Relaxed structures: KAlSeTe

The Se and Te atoms of KAlSeTe were arranged in different patterns on the sites that they share. All patterns used one cell of 16 atoms with 8 of these sites, and the atoms and the lattice relaxed.

KAlSeTe (P21), relaxed in PBEsol (VASP):
{"group": "P2_1", "cell": {"a": 7.421, "b": 7.322, "c": 9.255, "beta": 93.17}, "sites": [["Al", "2a", 0.0169, 0.2261, 0.8584], ["Al", "2a", 0.4676, 0.7588, 0.3849], ["K", "2a", 0.0192, 0.718, 0.6358], ["K", "2a", 0.4596, 0.315, 0.1662], ["Se", "2a", 0.1905, 0.596, 0.3208], ["Se", "2a", 0.3465, 0.0121, 0.5154], ["Te", "2a", 0.1749, 0.9699, 0.015], ["Te", "2a", 0.3117, 0.4042, 0.7951]]}

KAlSeTe (P21), relaxed in HSE06 (VASP):
{"group": "P2_1", "cell": {"a": 7.39, "b": 7.325, "c": 9.658, "beta": 93.28}, "sites": [["Al", "2a", 0.017, 0.2411, 0.8613], ["Al", "2a", 0.4661, 0.7362, 0.3884], ["K", "2a", 0.0076, 0.2052, 0.392], ["K", "2a", 0.4925, 0.3361, 0.1403], ["Se", "2a", 0.1913, 0.5894, 0.2982], ["Se", "2a", 0.3567, 0.9732, 0.5342], ["Te", "2a", 0.1621, 0.0173, 0.046], ["Te", "2a", 0.308, 0.4015, 0.7706]]}

KAlSeTe (Cc), relaxed in r2SCAN (VASP):
{"group": "Cc", "cell": {"a": 9.27, "b": 10.408, "c": 6.844, "beta": 128.1}, "sites": [["Al", "4a", 0.2382, 0.1168, 0.2352], ["K", "4a", 0.2874, 0.3612, 0.7825], ["Se", "4a", 0.1545, 0.0753, 0.8334], ["Te", "4a", 0.0699, 0.338, 0.1488]]}

KAlSeTe (Cc), relaxed in PBEsol (VASP):
{"group": "Cc", "cell": {"a": 9.103, "b": 10.341, "c": 6.804, "beta": 127.56}, "sites": [["Al", "4a", 0.2387, 0.1169, 0.2362], ["K", "4a", 0.2893, 0.361, 0.7812], ["Se", "4a", 0.1509, 0.0774, 0.8305], ["Te", "4a", 0.0711, 0.3404, 0.152]]}

KAlSeTe (Cc), relaxed in HSE06 (VASP):
{"group": "Cc", "cell": {"a": 9.436, "b": 10.355, "c": 6.893, "beta": 128.76}, "sites": [["Al", "4a", 0.262, 0.3833, 0.2646], ["K", "4a", 0.2118, 0.1387, 0.7178], ["Se", "4a", 0.3443, 0.4248, 0.6649], ["Te", "4a", 0.4319, 0.1629, 0.3527]]}

KAlSeTe (P2221), unstable to distortion according to a learned potential, relaxed in PBEsol (VASP):
{"group": "P222_1", "cell": {"a": 7.516, "b": 7.516, "c": 8.958}, "sites": [["Al", "4e", 0.2651, 0.266, 0.1251], ["K", "4e", 0.2676, 0.2337, 0.6227], ["Se", "2b", 0.4235, 0.5, 0], ["Se", "2d", 0.5, 0.1081, 0.25], ["Te", "2a", 0.0972, 0, 0], ["Te", "2c", 0, 0.435, 0.25]]}

KAlSeTe (P2221), unstable to distortion according to a learned potential, relaxed in HSE06 (VASP):
{"group": "P222_1", "cell": {"a": 7.497, "b": 7.5, "c": 9.326}, "sites": [["Al", "4e", 0.2656, 0.2664, 0.125], ["K", "4e", 0.2671, 0.2329, 0.6233], ["Se", "2b", 0.4189, 0.5, 0], ["Se", "2d", 0.5, 0.1137, 0.25], ["Te", "2a", 0.1024, 0, 0], ["Te", "2c", 0, 0.4305, 0.25]]}
